Relaxed structures: AgAl2Te4

One point defect at a time was put into AgAl2Te4: Ag vacancy; Te interstitial; N interstitial. The perfect cell has 28 atoms. Its lattice was held, and the atoms relaxed.

A neutral Ag vacancy in AgAl2Te4 (P-42m), 28-atom cell, relaxed in r2SCAN:
{"group": "I-42m", "cell": {"a": 11.537, "c": 13.439}, "sites": [["Ag", "2b", 0, 0, 0.5], ["Ag", "4c", 0, 0.5, 0], ["Al", "16j", 0.0163, 0.2535, 0.2673], ["Te", "8i", 0.0871, 0.0871, 0.8487], ["Te", "8i", 0.1539, 0.1539, 0.3947], ["Te", "16j", 0.1322, 0.3629, 0.1288]]}

A neutral Ag vacancy in AgAl2Te4 (P-42m), 28-atom cell, relaxed in PBEsol:
{"group": "I-42m", "cell": {"a": 11.392, "c": 13.161}, "sites": [["Ag", "2b", 0, 0, 0.5], ["Ag", "4c", 0, 0.5, 0], ["Al", "16j", 0.0154, 0.2529, 0.2673], ["Te", "8i", 0.0886, 0.0886, 0.853], ["Te", "8i", 0.155, 0.155, 0.3989], ["Te", "16j", 0.1336, 0.3604, 0.1248]]}

A neutral Te interstitial in AgAl2Te4 (P-42m), 28-atom cell, relaxed in r2SCAN:
29
Lattice="5.7685 5.7685 6.7194 -5.7685 5.7685 -6.7194 -5.7685 -5.7685 6.7194" pbc="T T T"
Te -1.843 1.843 -1.891
Te -4.309 4.309 -1.875
Te -7.409 1.656 -1.703
Te -1.656 7.409 -1.703
Ag -5.714 0.264 -0.079
Ag -0.264 5.714 -0.079
Ag -5.732 5.732 0.059
Te -0.648 0.648 0.821
Te -7.215 -1.323 1.645
Te 1.323 7.215 1.645
Te -4.245 1.665 1.763
Te -1.665 4.245 1.763
Al -5.804 -2.802 3.3
Al -8.625 0.093 3.325
Al 2.802 5.804 3.3
Al -0.093 8.625 3.325
Al -3.061 0.005 3.385
Al -5.834 2.938 3.385
Al -0.005 3.061 3.385
Al -2.938 5.834 3.385
Te -1.416 1.416 4.897
Te -4.582 4.582 4.953
Te -4.351 -1.525 5.053
Te 1.525 4.351 5.053
Ag -3.002 3.002 6.542
Te -4.039 -3.896 8.433
Te -1.613 -1.525 8.417
Te 1.525 1.613 8.417
Te 3.896 4.039 8.433

A neutral Te interstitial in AgAl2Te4 (P-42m), 28-atom cell, relaxed in PBEsol:
29
Lattice="5.6962 5.6962 6.5804 -5.6962 5.6962 -6.5804 -5.6962 -5.6962 6.5804" pbc="T T T"
Te -4.262 4.262 -1.956
Te -7.302 1.691 -1.608
Te -1.96 1.96 -1.61
Te -1.691 7.302 -1.608
Ag -5.621 0.252 -0.086
Ag -0.252 5.621 -0.086
Ag -5.597 5.597 0.031
Te -0.688 0.688 0.886
Te -7.099 -1.351 1.57
Te 1.351 7.099 1.57
Te -4.189 1.683 1.698
Te -1.683 4.189 1.698
Al -8.502 0.165 3.143
Al -0.165 8.502 3.143
Al -2.999 -0.041 3.23
Al 0.041 2.999 3.23
Al -5.779 -2.755 3.343
Al 2.755 5.779 3.343
Al -5.744 2.879 3.396
Al -2.879 5.744 3.396
Te -1.339 1.339 4.761
Te -4.227 -1.512 5.004
Te 1.512 4.227 5.004
Te -4.561 4.561 4.979
Ag -2.911 2.911 6.343
Te -3.871 -3.721 8.076
Te 3.721 3.871 8.076
Te -1.563 -1.455 8.29
Te 1.455 1.563 8.29

A neutral N interstitial in AgAl2Te4 (P-42m), 28-atom cell, relaxed in r2SCAN:
29
Lattice="5.7685 5.7685 6.7194 -5.7685 5.7685 -6.7194 -5.7685 -5.7685 6.7194" pbc="T T T"
Al -5.583 3.112 -3.533
Al -3.167 5.529 -3.533
N -4.348 4.293 -2.842
Te -7.114 1.721 -1.786
Te -1.775 7.06 -1.786
Te -3.622 3.567 -1.108
Ag -5.753 0.054 -0.036
Ag -0.138 0.084 0.03
Ag -0.109 5.698 -0.036
Te -7.371 4.106 1.736
Te -4.161 7.317 1.736
Te -4.288 1.471 1.872
Te -1.526 4.233 1.872
Al -5.759 -2.784 3.255
Al 2.729 5.704 3.255
Al -2.856 -0.081 3.421
Al 0.026 2.802 3.421
Al -5.883 2.803 3.484
Al -2.858 5.829 3.484
Te 4.14 7.342 4.885
Te -4.24 -1.63 5.045
Te -1.464 1.409 5.039
Te 1.575 4.186 5.045
Te -4.362 4.307 5.048
Ag -0.104 0.05 6.961
Te -4.227 1.509 8.278
Te -1.563 4.173 8.278
Te -4.259 -4.19 8.352
Te 4.136 4.204 8.352

A neutral N interstitial in AgAl2Te4 (P-42m), 28-atom cell, relaxed in PBEsol:
29
Lattice="5.6962 5.6962 6.5804 -5.6962 5.6962 -6.5804 -5.6962 -5.6962 6.5804" pbc="T T T"
Al -5.538 3.073 -3.48
Al -3.127 5.484 -3.48
N -4.34 4.286 -2.782
Te -1.665 1.612 -1.677
Te -7.019 1.72 -1.691
Te -1.774 6.965 -1.691
Te -3.746 3.692 -0.947
Ag -0.136 0.082 0.014
Ag -0.07 5.613 -0.032
Ag -5.656 5.602 0.129
Te -7.286 4.053 1.653
Te -4.107 7.232 1.653
Te -4.213 1.471 1.782
Te -1.524 4.159 1.782
Al -5.729 -2.777 3.216
Al 2.723 5.675 3.216
Al -2.812 -0.094 3.344
Al 0.04 2.758 3.344
Al -5.818 2.76 3.417
Al -2.814 5.764 3.417
Te -4.156 -1.653 4.98
Te -1.442 1.388 4.991
Te 1.599 4.102 4.98
Te -4.268 4.214 4.998
Ag 0.029 5.712 6.549
Te -4.166 -4.091 8.103
Te -4.136 1.523 8.051
Te -1.577 4.082 8.051
Te 4.037 4.113 8.103
